Computed properties of Rh2BiPS2 (P21)

This crystal was modelled from RhBiS (P213) by replacing 50% of the Bi by P in an ordered pattern.

How was it computed?
VASP relaxed the cell in HSE06, with PBE PAW potentials (P, S, Rh_pv, Bi_d), a 450 eV cutoff, Gaussian smearing of 0.02 eV, 25% exact exchange screened at 0.2 1/Å, and energies, forces and stresses corrected to twice the k-points along each axis by r2SCAN's change. A copy was also relaxed with r2SCAN (VASP).

Computing times, on virtual CPUs of a shared Intel Xeon server
Method | k-points | One run
HSE06 (VASP) | 2×2×2 | 9.5 min on 8 CPUs
r2SCAN (VASP) | 4×4×4 | 3 min on 2 CPUs
SCAN+rVV10 (VASP) | 4×4×4 | 8.7 min on 1 CPU
mBJ (VASP) | 4×4×4 | 28 min on 1 CPU
PBE0 (VASP) | 3×3×3 | 10 min on 16 CPUs
One run is the wall time to compute the 12-atom cell from scratch, at fixed geometry with those k-points, plus any analysis of its bands, orbitals and charges, which differs between methods. Semilocal runs correct the energies, forces and stresses of HSE06 (VASP) for a coarse k-mesh, and a single run's time leaves them out.

Spin-orbit coupling is left out of the properties listed below, though the crystal holds Bi. The formation energy's elemental references include orthorhombic P and the S8 molecule. Optical values are for the mean permittivity over polarisations, from direct transitions, broadened by 0.1 eV or more, and lack excitons, local fields and phonons. They have a k-mesh of their own (6×6×6), which can leave them a few per cent off. For HSE06 they come from its own bands, often on a coarser mesh. The onset of absorption is not the band gap. In tests on known crystals, it was typically 23% too low in PBEsol and 8% too low in r2SCAN, but 9% too high with the hybrid HSE06. The HSE06 k-mesh is coarse, which can put its gap about 0.1 eV off.

Where are the atoms?
The crystal is monoclinic (P21). Its primitive cell in fractional coordinates:
a, b, c = 5.876, 5.887, 5.98 Å; α, β, γ = 90°, 92.17°, 90°
S 0.6193 0.6226 0.6314
S 0.8912 0.3915 0.0886
S 0.1088 0.8915 0.4114
S 0.3807 0.1226 0.8686
Rh 0.0197 0.0028 0.9786
Rh 0.5134 0.9913 0.5293
Rh 0.4866 0.4913 0.9707
Rh 0.9803 0.5028 0.5214
Bi 0.3723 0.3799 0.3742
Bi 0.6277 0.8799 0.1258
P 0.1079 0.6119 0.8825
P 0.8921 0.1119 0.6175

What does the calculation predict?
Property | Method and value
Band gap (eV) | HSE06 gives 1.21, r2SCAN gives 0.67
Formation energy (eV/atom) | HSE06 gives −0.663, r2SCAN gives −0.569
Volume per atom (Å³) | HSE06 gives 17.22, r2SCAN gives 17.65
Onset of strong absorption (10 per μm), in eV | HSE06 gives 1.82, r2SCAN gives 1.31

In HSE06 the gap is indirect. PBE0 typically makes a semiconductor's gap 0.5 eV too wide. The hybrid PBE0 in the program VASP disagrees on the band gap, giving 1.82 eV.

What is known of its stability?
At 0 K, the machine-learned potential MACE-MPA-0+D3(BJ) finds no imaginary vibration at the zone centre. Its HSE06 energy of mixing from RhBiS and RhPS in the P213 structure is +114 meV/atom.